Relaxed structures: CdInAlO4

A uniaxial stress strained CdInAlO4 along [0001]. Positive strain is tensile. The atoms and the rest of the lattice relaxed, so that the only stress is the imposed one.

CdInAlO4 (R3m), -0.5% uniaxial strain along [0001], relaxed in PBEsol:
{"group": "R3m", "cell": {"a": 3.323, "c": 26.797}, "sites": [["Al", "3a", 0, 0, 0.2158], ["Cd", "3a", 0, 0, 0.7781], ["In", "3a", 0, 0, 0.9906], ["O", "3a", 0, 0, 0.1471], ["O", "3a", 0, 0, 0.286], ["O", "3a", 0, 0, 0.698], ["O", "3a", 0, 0, 0.8842]]}

CdInAlO4 (R3m), -1% uniaxial strain along [0001], relaxed in PBEsol:
{"group": "R3m", "cell": {"a": 3.33, "c": 26.662}, "sites": [["Al", "3a", 0, 0, 0.2158], ["Cd", "3a", 0, 0, 0.7782], ["In", "3a", 0, 0, 0.9906], ["O", "3a", 0, 0, 0.147], ["O", "3a", 0, 0, 0.2861], ["O", "3a", 0, 0, 0.6979], ["O", "3a", 0, 0, 0.8843]]}

CdInAlO4 (R3m), -1.5% uniaxial strain along [0001], relaxed in PBEsol:
{"group": "R3m", "cell": {"a": 3.336, "c": 26.527}, "sites": [["Al", "3a", 0, 0, 0.2159], ["Cd", "3a", 0, 0, 0.7784], ["In", "3a", 0, 0, 0.9906], ["O", "3a", 0, 0, 0.1469], ["O", "3a", 0, 0, 0.2862], ["O", "3a", 0, 0, 0.6978], ["O", "3a", 0, 0, 0.8843]]}

CdInAlO4 (R3m), -1.5% uniaxial strain along [0001], other dimensions held, relaxed in PBEsol:
{"group": "R3m", "cell": {"a": 3.317, "c": 26.527}, "sites": [["Al", "3a", 0, 0, 0.7842], ["Cd", "3a", 0, 0, 0.2219], ["In", "3a", 0, 0, 0.0094], ["O", "3a", 0, 0, 0.1157], ["O", "3a", 0, 0, 0.3021], ["O", "3a", 0, 0, 0.7138], ["O", "3a", 0, 0, 0.853]]}
